Crystal record: Ba2ScAl3O8 (P3)

This crystal was modelled from BaAl2O4 (P6322) by replacing 25% of the Al by Ga in an ordered pattern, then replacing Ga by Sc.

HSE06: hybrid DFT (our DFT code), gave the structure
r2SCAN: meta-GGA DFT (our DFT code), relaxed for itself
MACE-MPA-0: machine-learned potential, relaxed for itself

Computing times, on virtual CPUs of a shared AMD EPYC server
Method | k-points | One run
HSE06 (our DFT code) | 5×5×3 | 1.7 min on 2 CPUs
r2SCAN (our DFT code) | 5×5×3 | 62 s on 1 CPU
revTPSS (VASP) | 5×5×3 | not given
OFR2 (VASP) | 5×5×3 | not given
HISS (our DFT code) | 3×3×2 | 69 s on 1 CPU
MACE-MPA-0 | n/a | under 1 s on 1 CPU
One run is the wall time to compute the 14-atom cell from scratch, at fixed geometry with those k-points, plus any analysis of its bands, orbitals and charges, which differs between methods.

A machine-learned potential finds that this structure, once disturbed, distorts and gains at least 10 meV per atom.

Property | HSE06 | r2SCAN | MACE-MPA-0
Band gap (eV) | 5.30 | 4.26 | n/a
Formation energy (eV/atom) | −3.185 | −3.333 | n/a
Volume per atom (Å³) | 15.79 | 15.76 | 16.37
Harmonic-mean electron mass (m_e) | n/a | 0.483 | n/a
Highest TO phonon at Γ (cm⁻¹) | n/a | n/a | 931

In HSE06 the gap is indirect.

At 0 K, PBEsol in our DFT code finds it unstable, with imaginary vibration at the zone centre (down to 66i cm⁻¹).

data_Ba2ScAl3O8
_symmetry_space_group_name_H-M 'P3'
_symmetry_Int_Tables_number 143
_cell_length_a 5.319
_cell_length_b 5.319
_cell_length_c 9.022
_cell_angle_alpha 90
_cell_angle_beta 90
_cell_angle_gamma 120
loop_
_atom_site_label
_atom_site_fract_x
_atom_site_fract_y
_atom_site_fract_z
O1 0.3333 0.6667 0.2588
O2 0.6667 0.3333 0.7472
O3 0.3428 0.314 0.9948
O4 0.3633 0.0004 0.5023
Sc1 0.3333 0.6667 0.0461
Al1 0.6667 0.3333 0.5547
Al2 0.3333 0.6667 0.4524
Al3 0.6667 0.3333 0.9396
Ba1 0 0 0.2579
Ba2 0 0 0.752

Sc has 4 O at 1.92 to 1.96 Å.